Relaxed structures: SnGe2SiO8

In SnGe2SiO8, every Sn atom was replaced by Zr, Hf or Pb. Each began in the structure of SnGe2SiO8, and the atoms and the lattice relaxed within its symmetry.

ZrGe2SiO8 (P3), unstable to distortion according to a learned potential, relaxed in PBE (VASP):
{"group": "P3", "cell": {"a": 5.402, "c": 9.493}, "sites": [["Ge", "1a", 0, 0, 0.5688], ["Ge", "1c", "2/3", "1/3", 0.4508], ["O", "1a", 0, 0, 0.7516], ["O", "1c", "2/3", "1/3", 0.2669], ["O", "3d", 0.3011, 0.0404, 0.9828], ["O", "3d", 0.3333, 0.2812, 0.5106], ["Si", "1a", 0, 0, 0.922], ["Zr", "1c", "2/3", "1/3", 0.0599]]}
